Relaxed structures: Ca2Ir2InSn3

Films of Ca2Ir2InSn3 with (010) faces were cut to different thicknesses. Each has the bulk's composition, and bare surfaces. Indices refer to the conventional cell of the ordered crystal (Cm). The in-plane lattice was held at the bulk's, and all atoms relaxed.

Ca2Ir2InSn3 (Cm), relaxed in PBEsol:
{"group": "Cm", "cell": {"a": 10.676, "b": 4.338, "c": 7.529, "beta": 90.3}, "sites": [["Ca", "2a", 0.1368, 0, 0.4988], ["Ca", "2a", 0.4991, 0.5, 0.9984], ["In", "2a", 0.4273, 0, 0.2965], ["Ir", "2a", 0.2786, 0, 0.9961], ["Ir", "2a", 0.3559, 0.5, 0.5063], ["Sn", "2a", 0.2106, 0.5, 0.7988], ["Sn", "2a", 0.2173, 0.5, 0.204], ["Sn", "2a", 0.4231, 0, 0.7]]}

Ca2Ir2InSn3 (Cm), relaxed in r2SCAN+D3(BJ)-ATM:
{"group": "Cm", "cell": {"a": 10.723, "b": 4.35, "c": 7.54, "beta": 90.31}, "sites": [["Ca", "2a", 0.1363, 0, 0.4991], ["Ca", "2a", 0.4996, 0.5, 0.9983], ["In", "2a", 0.4267, 0, 0.2965], ["Ir", "2a", 0.2785, 0, 0.9957], ["Ir", "2a", 0.356, 0.5, 0.5065], ["Sn", "2a", 0.2112, 0.5, 0.7992], ["Sn", "2a", 0.2179, 0.5, 0.2039], ["Sn", "2a", 0.4226, 0, 0.6996]]}

The (010) surface of Ca2Ir2InSn3 (Cm), 4.3 Å film, relaxed in r2SCAN:
16
Lattice="7.5742 -0.0011 0 -0.0574 10.787 0 0 0 15.1688" pbc="T T F"
Sn 2.066 0.931 5.735
Sn 1.706 8.374 5.694
In 5.616 0.896 6.464
Sn 5.712 8.325 6.591
Ca 3.583 4.393 6.771
Ca 0.066 4.95 6.767
Ir 0.427 2.161 7.375
Ir 3.356 7.195 7.355
Ir 3.385 1.801 7.814
Ir 0.398 7.555 7.794
Ca 3.555 9.786 8.398
Ca 0.038 10.344 8.402
Sn 5.741 2.931 8.578
In 5.587 6.289 8.704
Sn 2.038 6.325 9.434
Sn 1.735 2.981 9.475

The (010) surface of Ca2Ir2InSn3 (Cm), 4.3 Å film, relaxed in PBEsol:
16
Lattice="7.5293 -0.0001 0 -0.0557 10.676 0 0 0 15.1688" pbc="T T F"
Sn 1.687 8.353 5.706
Sn 2.057 0.853 5.773
In 5.583 0.878 6.481
Sn 5.681 8.262 6.576
Ca 0.068 4.9 6.746
Ca 3.572 4.338 6.752
Ir 3.332 7.126 7.334
Ir 0.425 2.135 7.371
Ir 3.36 1.788 7.835
Ir 0.397 7.473 7.798
Ca 3.544 9.676 8.417
Ca 0.04 10.238 8.423
Sn 5.709 2.924 8.593
In 5.555 6.216 8.688
Sn 2.03 6.191 9.396
Sn 1.715 3.015 9.463

The (010) surface of Ca2Ir2InSn3 (Cm), 6.5 Å film, relaxed in r2SCAN:
24
Lattice="7.5742 -0.0011 0 -0.0574 10.787 0 0 0 17.3376" pbc="T T F"
Sn 1.494 8.352 6.269
In 5.367 0.839 6.429
Sn 2.23 0.903 6.448
Ca 3.767 4.025 6.457
Ca -0.016 5.328 6.466
Sn 5.985 8.403 6.545
Ir 3.74 6.97 6.635
Ir 0.007 2.342 6.719
Ir 3.722 1.567 8.669
Sn 5.959 3.114 8.669
Sn 1.566 3.188 8.669
Sn 2.206 6.247 8.669
In 5.33 6.186 8.669
Ir 0.035 7.767 8.669
Ca 3.593 9.295 8.669
Ca -0.019 10.773 8.669
Ir 0.007 2.342 10.618
Ir 3.74 6.97 10.703
Sn 5.985 8.403 10.792
In 5.367 0.839 10.909
Sn 2.23 0.903 10.889
Ca 3.767 4.025 10.881
Ca -0.016 5.328 10.871
Sn 1.494 8.352 11.069

The (010) surface of Ca2Ir2InSn3 (Cm), 6.5 Å film, relaxed in PBEsol:
24
Lattice="7.5293 -0.0001 0 -0.0557 10.676 0 0 0 17.3376" pbc="T T F"
Sn 1.493 8.306 6.293
In 5.334 0.8 6.457
Sn 2.21 0.857 6.454
Ca 3.744 3.975 6.471
Ca -0.013 5.279 6.483
Sn 5.947 8.348 6.55
Ir 3.721 6.906 6.644
Ir 0.005 2.315 6.725
Ca 0.04 0.011 8.669
Ir 3.697 1.549 8.669
Sn 5.919 3.097 8.669
Sn 1.557 3.162 8.669
In 5.305 6.111 8.669
Sn 2.196 6.166 8.669
Ir 0.038 7.69 8.669
Ca 3.58 9.177 8.669
Ir 0.005 2.315 10.613
Ir 3.721 6.906 10.694
Sn 5.947 8.348 10.788
In 5.334 0.8 10.881
Sn 2.21 0.857 10.884
Ca 3.744 3.975 10.867
Ca -0.013 5.279 10.855
Sn 1.493 8.306 11.045

The (010) surface of Ca2Ir2InSn3 (Cm), 8.7 Å film, relaxed in r2SCAN:
32
Lattice="7.5742 -0.0011 0 -0.0574 10.787 0 0 0 19.5063" pbc="T T F"
Sn 1.462 8.328 6.344
In 5.309 0.932 6.368
Sn 2.264 1.011 6.356
Ca 3.775 4.063 6.458
Ca -0.016 5.252 6.462
Sn 6.02 8.28 6.452
Ir -0.01 2.35 6.705
Ir 3.721 6.959 6.674
Ca 3.711 9.311 8.524
Ca -0.021 10.783 8.513
Ir 3.719 1.561 8.652
Sn 5.972 3.099 8.699
Sn 1.545 3.156 8.673
Sn 2.218 6.209 8.698
In 5.328 6.163 8.726
Ir 0.012 7.778 8.714
Sn 2.247 0.815 10.808
In 5.356 0.77 10.781
Ir 0.041 2.384 10.793
Sn 1.517 8.55 10.833
Sn 5.943 8.493 10.807
Ir 3.691 6.955 10.855
Ca 3.74 3.918 10.982
Ca 0.007 5.39 10.993
Ir 3.749 1.565 12.833
Ir -0.039 7.744 12.802
Ca 3.746 9.456 13.049
Ca -0.044 10.646 13.044
Sn 6.049 2.886 13.055
In 5.28 6.326 13.138
Sn 1.491 2.935 13.162
Sn 2.236 6.405 13.15

The (010) surface of Ca2Ir2InSn3 (Cm), 8.7 Å film, relaxed in PBEsol:
32
Lattice="7.5293 -0.0001 0 -0.0557 10.676 0 0 0 19.5063" pbc="T T F"
Sn 2.242 0.94 6.377
In 5.288 0.863 6.408
Sn 1.467 8.302 6.367
Ca 3.747 4.005 6.485
Ca -0.019 5.217 6.495
Sn 5.979 8.25 6.466
Ir -0.009 2.311 6.711
Ir 3.704 6.905 6.68
Ca 0.038 0.014 8.551
Ca 3.696 9.199 8.557
Ir 3.696 1.54 8.657
Sn 1.533 3.129 8.676
Sn 5.937 3.074 8.699
Sn 2.206 6.14 8.695
In 5.295 6.094 8.724
Ir 0.009 7.704 8.711
Sn 2.234 0.802 10.811
In 5.323 0.756 10.782
Ir 0.036 2.366 10.795
Ir 3.668 6.878 10.849
Sn 5.909 8.412 10.807
Sn 1.506 8.467 10.83
Ca 3.724 3.861 10.949
Ca 0.01 5.352 10.955
Ir 3.732 1.567 12.826
Ir -0.036 7.649 12.795
Sn 6.007 2.912 13.04
Ca 3.719 9.343 13.021
Ca -0.047 10.555 13.011
Sn 1.494 2.964 13.14
In 5.26 6.201 13.099
Sn 2.214 6.278 13.13

The (010) surface of Ca2Ir2InSn3 (Cm), 10.8 Å film, relaxed in r2SCAN:
40
Lattice="7.5742 -0.0011 0 -0.0574 10.787 0 0 0 21.6751" pbc="T T F"
Sn 1.45 8.371 6.339
Sn 2.265 0.948 6.373
In 5.326 0.884 6.375
Sn 6.01 8.326 6.43
Ca 3.765 4.026 6.481
Ca -0.001 5.286 6.46
Ir 3.711 6.976 6.644
Ir 0.009 2.333 6.68
Ca 3.713 9.326 8.529
Ca -0.034 10.777 8.545
Ir 3.723 1.567 8.689
Sn 1.52 3.119 8.682
Sn 5.992 3.063 8.683
Sn 2.226 6.236 8.679
In 5.318 6.191 8.681
Ir 0.004 7.77 8.73
Sn 2.255 0.818 10.838
In 5.346 0.769 10.838
Ir 0.021 2.4 10.838
Ca 3.772 3.93 10.838
Ca -0.018 5.401 10.838
Ir 3.712 6.961 10.838
Sn 1.511 8.542 10.838
Sn 5.959 8.477 10.838
Ir 0.004 7.77 12.945
Ir 3.723 1.567 12.986
Sn 1.52 3.119 12.993
Sn 5.992 3.063 12.992
Sn 2.226 6.236 12.996
In 5.318 6.191 12.994
Ca 3.713 9.326 13.146
Ca -0.034 10.777 13.13
Ir 0.009 2.333 14.995
Ir 3.711 6.976 15.031
Ca 3.765 4.026 15.194
Ca -0.001 5.286 15.215
Sn 6.01 8.326 15.245
Sn 2.265 0.948 15.302
In 5.326 0.884 15.3
Sn 1.45 8.371 15.336

The (010) surface of Ca2Ir2InSn3 (Cm), 10.8 Å film, relaxed in PBEsol:
40
Lattice="7.5293 -0.0001 0 -0.0557 10.676 0 0 0 21.6751" pbc="T T F"
In 5.303 0.831 6.42
Sn 2.239 0.891 6.4
Sn 1.454 8.326 6.364
Sn 5.972 8.277 6.447
Ca 3.742 3.976 6.51
Ca -0.003 5.244 6.49
Ir 0.009 2.302 6.699
Ir 3.695 6.914 6.661
Ca 0.022 0.009 8.584
Ca 3.699 9.211 8.561
Ir 3.702 1.549 8.691
Sn 5.955 3.048 8.695
Sn 1.514 3.103 8.691
In 5.288 6.116 8.691
Sn 2.21 6.161 8.688
Ir 0 7.694 8.728
Sn 2.243 0.802 10.838
In 5.309 0.752 10.838
Ir 0.018 2.382 10.838
Ca 3.751 3.88 10.838
Ca -0.019 5.357 10.838
Ir 3.691 6.883 10.838
Sn 5.927 8.401 10.838
Sn 1.501 8.461 10.838
Ir 0 7.694 12.947
Ir 3.702 1.549 12.984
Sn 5.955 3.048 12.98
Sn 1.514 3.103 12.984
In 5.288 6.116 12.985
Sn 2.21 6.161 12.987
Ca 0.022 0.009 13.091
Ca 3.699 9.211 13.114
Ir 0.009 2.302 14.976
Ir 3.695 6.914 15.014
Ca 3.742 3.976 15.165
Ca -0.003 5.244 15.186
Sn 5.972 8.277 15.228
In 5.303 0.831 15.255
Sn 2.239 0.891 15.275
Sn 1.454 8.326 15.311

The (010) surface of Ca2Ir2InSn3 (Cm), 10.8 Å film, relaxed in r2SCAN+D3(BJ)-ATM:
40
Lattice="7.5393 -0.0011 0 -0.0571 10.724 0 0 0 21.6751" pbc="T T F"
Sn 1.446 8.346 6.344
Sn 2.249 0.918 6.377
In 5.303 0.856 6.383
Sn 5.979 8.297 6.434
Ca 3.751 3.986 6.474
Ca 0.001 5.271 6.457
Ir 3.692 6.933 6.644
Ir 0.008 2.322 6.683
Ca 3.697 9.263 8.546
Ca 0.021 -0.001 8.563
Ir 3.706 1.551 8.688
Sn 1.516 3.11 8.683
Sn 5.963 3.054 8.687
In 5.295 6.148 8.681
Sn 2.215 6.192 8.682
Ir 0.003 7.731 8.729
Sn 2.246 0.807 10.838
In 5.319 0.759 10.838
Ir 0.021 2.389 10.838
Ca 3.754 3.903 10.838
Ca -0.019 5.375 10.838
Ir 3.697 6.915 10.838
Sn 5.934 8.436 10.838
Sn 1.503 8.498 10.838
Ir 0.003 7.731 12.946
Ir 3.706 1.551 12.987
Sn 1.516 3.11 12.992
Sn 5.963 3.054 12.988
In 5.295 6.148 12.994
Sn 2.215 6.192 12.993
Ca 0.021 -0.001 13.112
Ca 3.697 9.263 13.129
Ir 0.008 2.322 14.992
Ir 3.692 6.933 15.031
Ca 3.751 3.986 15.201
Ca 0.001 5.271 15.218
Sn 5.979 8.297 15.241
Sn 2.249 0.918 15.298
In 5.303 0.856 15.292
Sn 1.446 8.346 15.331
